Computed properties of SnPbSi2Ge4 (I-4)

SnPbSi2Ge4 was modelled from SnSiGe2 (I-42d; itself made from SiGe by substitution) by replacing 50% of the Sn by Pb in an ordered pattern.

Structure relaxed by r2SCAN in the program VASP. Relaxed separately: PBE (VASP), the machine-learned potential PET-OMAD-S and LAK (VASP).

Computing times, on virtual CPUs of a shared server
Method | k-points | One run
r2SCAN (VASP) | 8×8×8 | not given
r2SCAN (GPAW) | 8×8×8 | 6 min on 8 CPUs
PBE (VASP) | 8×8×8 | not given
LAK (VASP) | 8×8×8 | not given
PET-OMAD-S | n/a | under 1 s on 1 CPU
One run is the wall time to compute the 8-atom cell from scratch, at fixed geometry with those k-points, plus any analysis of its bands, orbitals and charges, which differs between methods.

Spin-orbit coupling is left out of the properties listed below, though the crystal holds Pb.

data_SnPbSi2Ge4
_symmetry_space_group_name_H-M 'I-4'
_symmetry_Int_Tables_number 82
_cell_length_a 5.883
_cell_length_b 5.883
_cell_length_c 11.642
_cell_angle_alpha 90
_cell_angle_beta 90
_cell_angle_gamma 90
loop_
_atom_site_label
_atom_site_fract_x
_atom_site_fract_y
_atom_site_fract_z
Si1 0 0 0
Si2 0 0.5 0.25
Ge1 0.211 0.2451 0.1269
Pb1 0 0 0.5
Sn1 0.5 0 0.25

Si has 4 Ge at 2.41 to 2.42 Å; Sn has 4 Ge at 2.65 Å.

At 0 K, PET-OMAD-S finds no imaginary vibration in a supercell of 64 atoms. In r2SCAN it is unstable against its elements.

Method | Band gap (eV) | Formation energy (eV/atom) | Volume per atom (Å³) | Bulk modulus (GPa)
r2SCAN | 0.17 | 0.097 | 25.18 | n/a
PBE | 0.00 | 0.110 | 26.14 | n/a
PET-OMAD-S | n/a | 0.104 | 25.13 | 59
LAK | 0.10 | 0.123 | 26.62 | n/a